Relaxed structures: ZnTe

Films of ZnTe with (11-20) faces were cut to different thicknesses. Each has the bulk's composition, and bare surfaces. The in-plane lattice was held at the bulk's, and all atoms relaxed.

The (11-20) surface of ZnTe (P63mc), 4.4 Å film, relaxed in PBE (VASP):
8
Lattice="7.1756 0 0 0 7.5511 0 0 0 15.176" pbc="T T F"
Te 4.619 1.207 6.293
Te 1.031 6.344 6.293
Zn 7.042 0.938 7.237
Zn 3.454 6.613 7.237
Zn 3.454 2.838 7.939
Zn 7.042 4.713 7.939
Te 1.031 2.568 8.883
Te 4.619 4.983 8.883
